Relaxed structures: AgSbS

In AgSbS, every S atom was replaced by O or Te. Each began in the structure of AgSbS, and the atoms and the lattice relaxed within its symmetry.

AgSbS (Pnma), relaxed in r2SCAN (VASP):
{"group": "Pnma", "cell": {"a": 12.455, "b": 4.233, "c": 6.167}, "sites": [["Ag", "4c", 0.1771, 0.25, 0.0326], ["S", "4c", 0.1676, 0.75, 0.803], ["Sb", "4c", 0.0141, 0.25, 0.3428]]}

AgSbS (Pnma), relaxed in PBEsol (VASP):
{"group": "Pnma", "cell": {"a": 12.295, "b": 4.193, "c": 6.068}, "sites": [["Ag", "4c", 0.1778, 0.25, 0.0303], ["S", "4c", 0.1707, 0.75, 0.8069], ["Sb", "4c", 0.0147, 0.25, 0.3399]]}

AgSbS (Pnma), relaxed in SG4 (VASP):
{"group": "Pnma", "cell": {"a": 12.25, "b": 4.185, "c": 6.073}, "sites": [["Ag", "4c", 0.1769, 0.25, 0.0265], ["S", "4c", 0.171, 0.75, 0.8036], ["Sb", "4c", 0.015, 0.25, 0.3402]]}

AgSbO (Pnma), relaxed in PBEsol (VASP):
{"group": "Pnma", "cell": {"a": 11.028, "b": 4.054, "c": 5.485}, "sites": [["Ag", "4c", 0.1773, 0.25, 0.9757], ["O", "4c", 0.1735, 0.75, 0.7655], ["Sb", "4c", 0.002, 0.25, 0.3156]]}

AgSbTe (Pnma), relaxed in PBEsol (VASP):
{"group": "Pnma", "cell": {"a": 13.175, "b": 4.58, "c": 6.369}, "sites": [["Ag", "4c", 0.1729, 0.25, 0.0716], ["Sb", "4c", 0.0223, 0.25, 0.366], ["Te", "4c", 0.1646, 0.75, 0.8429]]}

AgSbTe (Pnma), relaxed in SG4 (VASP):
{"group": "Pnma", "cell": {"a": 13.086, "b": 4.587, "c": 6.358}, "sites": [["Ag", "4c", 0.1737, 0.25, 0.0672], ["Sb", "4c", 0.0244, 0.25, 0.3684], ["Te", "4c", 0.1634, 0.75, 0.8409]]}
